Relaxed structures: Ca4AlSn3

Films of Ca4AlSn3 with (101) faces were cut to different thicknesses. Each has the bulk's composition, and bare surfaces. Indices refer to the conventional cell of the ordered crystal (I4/mcm). The in-plane lattice was held at the bulk's, and all atoms relaxed.

Ca4AlSn3 (I4/mcm), relaxed in PBEsol:
{"group": "I4/mcm", "cell": {"a": 12.052, "c": 5.919}, "sites": [["Al", "4b", 0, 0.5, 0.25], ["Ca", "16k", 0.0834, 0.217, 0], ["Sn", "4a", 0, 0, 0.25], ["Sn", "8h", 0.1478, 0.3522, 0.5]]}

The (101) surface of Ca4AlSn3 (I4/mcm), 5.3 Å film, relaxed in r2SCAN:
16
Lattice="9.1098 -0.0008 0 -0.9813 9.0568 0 0 0 17.4271" pbc="T T F"
Ca 6.834 6.167 6.512
Ca -0.112 1.221 6.936
Ca 3.233 6.27 7.371
Sn 0.352 7.459 7.359
Sn 2.155 3.405 7.496
Sn 5.352 8.58 7.795
Al 5.272 3.716 8.083
Ca 3.346 0.678 8.224
Ca -0.405 4.858 9.203
Al 6.779 1.819 9.344
Sn 5.717 6.012 9.632
Sn 0.786 2.131 9.931
Sn 1.608 7.134 10.068
Ca 7.837 8.322 10.056
Ca 3.053 4.315 10.491
Ca 4.236 8.425 10.915

The (101) surface of Ca4AlSn3 (I4/mcm), 5.3 Å film, relaxed in PBEsol:
16
Lattice="9.0212 0 0 -0.971 8.9688 0 0 0 17.4271" pbc="T T F"
Ca 6.77 6.056 6.52
Ca -0.13 1.225 6.949
Ca 3.213 6.219 7.345
Sn 0.326 7.389 7.391
Sn 2.1 3.401 7.504
Sn 5.329 8.48 7.803
Al 5.204 3.675 8.064
Ca 3.338 0.694 8.2
Ca -0.425 4.789 9.227
Al 6.73 1.808 9.363
Sn 5.634 5.972 9.624
Sn 0.813 2.082 9.923
Sn 1.616 7.062 10.036
Ca 7.75 8.233 10.082
Ca 3.043 4.258 10.478
Ca 4.193 8.395 10.908

The (101) surface of Ca4AlSn3 (I4/mcm), 8.0 Å film, relaxed in r2SCAN:
24
Lattice="9.1098 -0.0008 0 -0.9813 9.0568 0 0 0 20.0837" pbc="T T F"
Ca 6.689 6.968 6.591
Ca 0.063 1.358 6.858
Sn 2.554 3.374 7.1
Sn 0.462 7.68 7.076
Ca 3.301 6.444 7.533
Al 5.107 3.094 7.636
Sn 6.196 0.498 7.866
Ca 0.017 4.722 8.314
Ca 3.076 0.743 8.898
Sn 6.079 5.173 9.304
Ca 7.673 8.215 9.754
Al 6.542 2.357 10.042
Sn 1.509 6.9 10.042
Ca 3.135 4.113 10.33
Sn 0.282 2.201 10.78
Ca 4.329 7.794 11.185
Ca -0.495 5.182 11.77
Sn 4.731 1.813 12.218
Al 7.429 1.009 12.448
Ca 0.863 8.633 12.551
Sn 2.398 5.943 13.008
Sn 7.001 7.559 12.983
Ca 5.265 4.865 13.225
Ca 2.001 3 13.493

The (101) surface of Ca4AlSn3 (I4/mcm), 8.0 Å film, relaxed in PBEsol:
24
Lattice="9.0212 0 0 -0.971 8.9688 0 0 0 20.0837" pbc="T T F"
Ca 6.636 6.858 6.62
Ca 0.012 1.361 6.985
Sn 0.475 7.616 7.127
Sn 2.533 3.339 7.153
Al 5.117 3.102 7.645
Ca 3.301 6.394 7.565
Sn 6.104 0.424 7.904
Ca -0.011 4.674 8.329
Ca 3.055 0.753 8.946
Sn 6.021 5.168 9.418
Ca 7.597 8.125 9.756
Al 6.455 2.308 10.042
Sn 1.495 6.833 10.042
Ca 3.094 4.069 10.328
Sn 0.323 2.184 10.666
Ca 4.304 7.73 11.138
Ca -0.489 5.104 11.754
Sn 4.619 1.757 12.18
Al 7.388 1.064 12.438
Ca 0.864 8.581 12.519
Sn 6.931 7.489 12.931
Sn 2.383 5.903 12.957
Ca 5.236 4.77 13.099
Ca 1.937 2.978 13.464

The (101) surface of Ca4AlSn3 (I4/mcm), 10.6 Å film, relaxed in r2SCAN:
32
Lattice="9.1098 -0.0008 0 -0.9813 9.0568 0 0 0 22.7402" pbc="T T F"
Ca 6.545 6.846 6.759
Ca -0.037 1.286 7.017
Sn 2.489 3.294 7.06
Sn 0.328 7.564 7.115
Ca 3.142 6.333 7.438
Al 5.02 3.068 7.709
Sn 6.106 0.409 7.938
Ca -0.106 4.631 8.358
Ca 2.979 0.678 8.792
Sn 5.975 5.103 9.457
Sn 1.369 6.877 9.927
Ca 7.634 8.186 9.874
Al 6.538 2.284 10.069
Ca 2.97 4.001 10.331
Sn 0.266 2.168 10.56
Ca 4.32 7.757 10.82
Ca -0.4 5.076 11.92
Sn 4.636 1.608 12.18
Ca 0.951 8.832 12.409
Al 7.474 1.491 12.671
Sn 2.551 5.956 12.814
Ca 5.397 4.646 12.867
Sn 7.055 7.729 13.283
Ca 1.923 3.098 13.948
Ca 4.027 8.202 14.382
Sn 7.906 3.366 14.802
Al 8.992 0.707 15.031
Ca 0.778 6.499 15.302
Sn 3.593 5.269 15.625
Sn 2.413 0.482 15.68
Ca 4.939 2.49 15.724
Ca 6.485 5.986 15.981

The (101) surface of Ca4AlSn3 (I4/mcm), 10.6 Å film, relaxed in PBEsol:
32
Lattice="9.0212 0 0 -0.971 8.9688 0 0 0 22.7402" pbc="T T F"
Ca 6.524 6.747 6.771
Ca -0.045 1.275 7.072
Sn 2.477 3.262 7.126
Sn 0.371 7.498 7.147
Ca 3.178 6.283 7.497
Al 5.039 3.06 7.718
Sn 6.051 0.359 7.98
Ca -0.103 4.58 8.369
Ca 2.971 0.683 8.859
Sn 5.937 5.092 9.514
Sn 1.378 6.8 9.944
Ca 7.565 8.09 9.869
Al 6.473 2.26 10.085
Ca 2.969 3.97 10.342
Sn 0.3 2.141 10.539
Ca 4.301 7.7 10.855
Ca -0.417 5.009 11.885
Sn 4.554 1.599 12.201
Ca 0.915 8.739 12.399
Al 7.403 1.48 12.655
Sn 2.506 5.909 12.796
Ca 5.34 4.619 12.871
Sn 6.968 7.617 13.226
Ca 1.884 3.056 13.881
Ca 3.987 8.129 14.371
Sn 7.825 3.381 14.76
Al 8.837 0.68 15.022
Ca 0.706 6.425 15.243
Sn 2.378 0.477 15.614
Sn 3.512 5.211 15.593
Ca 4.9 2.465 15.668
Ca 6.381 5.962 15.97

The (101) surface of Ca4AlSn3 (I4/mcm), 13.3 Å film, relaxed in r2SCAN:
40
Lattice="9.1098 -0.0008 0 -0.9813 9.0568 0 0 0 25.3967" pbc="T T F"
Ca 6.667 6.818 6.745
Ca 0.061 1.322 7.04
Sn 2.618 3.318 7.075
Sn 0.463 7.596 7.129
Ca 3.287 6.37 7.458
Al 5.201 3.102 7.64
Sn 6.216 0.396 7.929
Ca 0.02 4.648 8.318
Ca 3.116 0.717 8.815
Sn 6.097 5.123 9.479
Sn 1.483 6.911 9.94
Ca 7.713 8.201 9.853
Al 6.568 2.279 10.078
Ca 3.099 4.035 10.28
Sn 0.336 2.178 10.589
Ca 4.432 7.813 10.886
Ca -0.443 5.095 11.797
Sn 4.666 1.656 12.199
Ca 0.936 8.816 12.442
Al 7.505 1.457 12.698
Sn 2.483 6.012 12.698
Ca 5.437 4.776 12.955
Sn 7.026 7.713 13.197
Ca 1.886 3.005 13.6
Ca 4.063 8.144 14.51
Sn 8.012 3.465 14.808
Ca 0.45 6.412 15.117
Al 8.423 0.615 15.318
Ca 5.077 2.391 15.544
Sn 3.484 5.115 15.457
Sn 2.191 0.452 15.918
Ca 6.26 6.071 16.582
Ca 1.392 3.417 17.079
Sn 6.588 0.061 17.468
Al -0.703 8.401 17.757
Ca 2.752 6.85 17.938
Sn 4.275 4.174 18.268
Sn -0.21 5.857 18.322
Ca 7.191 3.098 18.357
Ca 3.815 1.202 18.651

The (101) surface of Ca4AlSn3 (I4/mcm), 13.3 Å film, relaxed in PBEsol:
40
Lattice="9.0212 0 0 -0.971 8.9688 0 0 0 25.3967" pbc="T T F"
Ca 6.641 6.698 6.794
Ca 0.04 1.308 7.133
Sn 2.602 3.276 7.149
Sn 0.504 7.524 7.208
Ca 3.313 6.307 7.529
Al 5.22 3.089 7.653
Sn 6.153 0.328 7.98
Ca 0.013 4.581 8.362
Ca 3.108 0.721 8.899
Sn 6.045 5.101 9.552
Ca 7.637 8.099 9.882
Sn 1.479 6.831 9.97
Al 6.503 2.244 10.095
Ca 3.088 3.989 10.304
Sn 0.36 2.148 10.586
Ca 4.403 7.734 10.916
Ca -0.451 5.026 11.81
Sn 4.594 1.631 12.207
Ca 0.914 8.728 12.451
Al 7.43 1.441 12.698
Sn 2.45 5.944 12.698
Ca 5.384 4.716 12.946
Sn 6.952 7.611 13.19
Ca 1.85 2.961 13.587
Ca 4.02 8.078 14.481
Sn 7.923 3.458 14.811
Ca 0.438 6.368 15.092
Al 8.328 0.606 15.301
Sn 3.437 5.074 15.427
Ca 5.006 2.364 15.514
Sn 2.196 0.458 15.845
Ca 6.208 6.036 16.498
Ca 1.358 3.375 17.035
Sn 6.46 0.052 17.417
Al -0.686 8.391 17.744
Ca 2.718 6.841 17.867
Sn 4.231 4.179 18.189
Sn -0.218 5.808 18.248
Ca 7.122 3.049 18.263
Ca 3.72 1.222 18.602
